Computed properties of BiSbTe2S (P2/m)

BiSbTe2S was modelled from Bi2Te2S (R-3m) by replacing 50% of the Bi by Sb in an ordered pattern.

How was it computed?
r2SCAN+D3(BJ): meta-GGA DFT (our DFT code), gave the structure
HSE06+D3(BJ): hybrid DFT (VASP), relaxed for itself

Computing times, on virtual CPUs of a shared AMD EPYC server
Method | k-points | One run
r2SCAN+D3(BJ) (our DFT code) | 6×4×3 | 93 s on 1 CPU
r2SCAN+D3(BJ) (VASP) | 6×4×3 | not given
r2SCAN+D4 (VASP) | 6×4×3 | not given
MGGAC (VASP) | 6×4×3 | not given
PBE0 (VASP) | 4×2×2 | not given
HSE06+D3(BJ) (VASP) | 4×2×2 | not given
One run is the wall time to compute the 10-atom cell from scratch, at fixed geometry with those k-points, plus any analysis of its bands, orbitals and charges, which differs between methods. Semilocal runs correct the energies, forces and stresses of HSE06+D3(BJ) (VASP) for a coarse k-mesh, and a single run's time leaves them out.

Spin-orbit coupling is left out of the properties listed below, though the crystal holds Bi, Sb and Te. The formation energy's elemental references include the S8 molecule. HSE06+D3(BJ) (VASP): In tests on layered crystals, this functional made a layer's own lattice about 1% too small, and put the layers about 3% too close. The HSE06+D3(BJ) k-mesh is coarse, which can put its gap about 0.05 eV off.

Where are the atoms?
The crystal is monoclinic (P2/m). Its primitive cell in JSON:
{"lattice_angstrom": [[-2.1005, -3.6382, 0.0], [-6.3165, 3.6468, 0.0032], [2.1092, -1.2178, -10.0731]], "species": ["S", "S", "Te", "Te", "Te", "Te", "Bi", "Bi", "Sb", "Sb"], "fractional": [[0.0, 0.0, 0.0], [0.5, 0.5, 0.0], [0.0, 0.7744, 0.3452], [0.5, 0.2878, 0.3403], [0.0, 0.2256, 0.6548], [0.5, 0.7122, 0.6597], [0.5, 0.1124, 0.8324], [0.5, 0.8876, 0.1676], [0.0, 0.6071, 0.8305], [0.0, 0.3929, 0.1695]]}

What does the calculation predict?
Band gap (eV): r2SCAN+D3(BJ) gives 0.42, HSE06+D3(BJ) gives 0.28
Formation energy (eV/atom): r2SCAN+D3(BJ) gives −0.287, HSE06+D3(BJ) gives −0.277
Volume per atom (Å³): r2SCAN+D3(BJ) gives 30.86, HSE06+D3(BJ) gives 28.54

In r2SCAN+D3(BJ) the gap is direct in this ordered cell. PBE0 typically makes a semiconductor's gap 0.5 eV too wide. The hybrid PBE0 in the program VASP disagrees on the band gap, giving 1.08 eV. MGGAC in the program VASP disagrees on the band gap, giving 0.76 eV.

What is known of its stability?
At 0 K, r2SCAN+D3(BJ) finds no imaginary vibration at the zone centre.